Relaxed structures: BaNi2As2

In BaNi2As2, every Ba atom was replaced by Ca or Sr. Each began in the structure of BaNi2As2, and the atoms and the lattice relaxed within its symmetry.

BaNi2As2 (I4/mmm), relaxed in PBEsol (VASP):
{"group": "I4/mmm", "cell": {"a": 4.067, "c": 11.672}, "sites": [["As", "4e", 0, 0, 0.3478], ["Ba", "2a", 0, 0, 0], ["Ni", "4d", 0, 0.5, 0.25]]}

BaNi2As2 (I4/mmm), relaxed in r2SCAN (GPAW):
{"group": "I4/mmm", "cell": {"a": 4.104, "c": 11.995}, "sites": [["As", "4e", 0, 0, 0.344], ["Ba", "2a", 0, 0, 0], ["Ni", "4d", 0, 0.5, 0.25]]}

SrNi2As2 (I4/mmm), relaxed in r2SCAN (GPAW) (doubtful: it relaxed to a cell whose proportions differ from the given one's by over 8%):
{"group": "I4/mmm", "cell": {"a": 4.089, "c": 10.925}, "sites": [["As", "4e", 0, 0, 0.3549], ["Ni", "4d", 0, 0.5, 0.25], ["Sr", "2a", 0, 0, 0]]}

CaNi2As2 (I4/mmm), held on the lattice of BaNi2As2, relaxed in PBEsol (VASP):
{"group": "I4/mmm", "cell": {"a": 4.067, "c": 11.672}, "sites": [["As", "4e", 0, 0, 0.3548], ["Ca", "2a", 0, 0, 0], ["Ni", "4d", 0, 0.5, 0.25]]}
